Relaxed structures: NiP2SnSe6

Sheets with different numbers of (001) layers were taken from layered NiP2SnSe6, stacked as in the bulk. Indices refer to the conventional cell of the ordered crystal (C2). Each sheet stands free in vacuum, and its atoms and in-plane lattice relaxed.

A sheet of NiP2SnSe6 (C2), 1 layer, spin-polarized, relaxed in rev-vdW-DF2 (VASP):
10
Lattice="6.4953 0 0 -3.2476 5.6254 0 0 0 16.4724" pbc="T T F"
Se -0.787 2.014 6.518
Se 1.897 3.937 6.518
Se -1.11 5.3 6.519
P 0 0 7.117
Sn 3.248 1.875 8.236
Ni 0 3.75 8.236
P 0 0 9.355
Se 0.787 2.014 9.954
Se -1.897 3.937 9.954
Se 1.11 5.3 9.954

A sheet of NiP2SnSe6 (C2), 2 layers, spin-polarized, relaxed in rev-vdW-DF2 (VASP):
20
Lattice="6.4814 0 0 -3.2407 5.6251 0 0 0 23.0911" pbc="T T F"
Se -0.799 2.012 6.521
Se 1.895 3.925 6.532
Se -1.106 5.307 6.522
P 6.476 0.004 7.118
Sn 3.233 1.876 8.241
Ni -0.006 3.763 8.222
P 0.001 0.004 9.361
Se -1.888 3.92 9.924
Se 1.099 5.298 9.948
Se 0.785 2.017 9.969
Se 3.648 2.017 13.122
Se 3.335 5.298 13.143
Se -0.16 3.92 13.167
P 4.433 0.004 13.73
Sn 1.201 1.876 14.85
Ni -2.042 3.763 14.869
P 4.439 0.004 15.973
Se 5.232 2.012 16.57
Se 2.538 3.925 16.559
Se -0.942 5.307 16.569
